Tetragonal GeSi9 from first principles

The starting structure is that of Si (Fd-3m), with 1/10 of the Si replaced by Ge in one ordered arrangement.

The geometry is from PBEsol (Quantum ESPRESSO, 40 Ry cutoff) under symmetry constraints. Single-point runs followed with G0W0@PBE (VASP) and GLLB-SC (GPAW). Values from the machine-learned potential MACE-MPA-0 follow a separate relaxation.

Computing times, on virtual CPUs of a shared server
Method | k-points | One run
PBEsol (Quantum ESPRESSO) | 5×5×5 | 2 min on 2 CPUs
GLLB-SC (GPAW) | 5×5×5 | not given
HSEsol (VASP) | 3×3×3 | not given
G0W0@PBE (VASP) | 2×2×2 | not given
MACE-MPA-0 | n/a | under 1 s on 1 CPU
One run is the wall time to compute the 10-atom cell from scratch, at fixed geometry with those k-points, plus any analysis of its bands, orbitals and charges, which differs between methods.

The G0W0@PBE k-mesh misses a band edge, which was reached by a step of 0.10 eV along the PBEsol bands.

{"space_group": "I-4 (No. 82)", "abc_angstrom": [8.621, 8.621, 5.453], "angles": [90, 90, 90], "sites": [["Si", "8g", 0.2025, 0.1015, 0.2545], ["Si", "8g", 0.4, 0.199, 0.0002], ["Si", "2c", 0, 0.5, 0.25], ["Ge", "2a", 0, 0, 0]]}

At 0 K, MACE-MPA-0 finds no imaginary vibration in a supercell of 80 atoms.

Property | Method and value
Band gap (eV) | PBEsol gives 0.46, G0W0@PBE gives 1.03, GLLB-SC gives 1.01
Formation energy (eV/atom) | PBEsol gives 0.003, MACE-MPA-0 gives 0.004
Volume per atom (Å³) | PBEsol gives 20.26, MACE-MPA-0 gives 20.70
Bulk modulus (GPa) | MACE-MPA-0 gives 84
Harmonic-mean hole mass (m_e) | PBEsol gives 0.21, GLLB-SC gives 0.23

In PBEsol the gap is indirect; the valence edge is mainly Si p; the conduction edge is mainly Si p and Si s. The tight-binding model GFN1-xTB disagrees on the volume per atom, giving 22.23 Å³.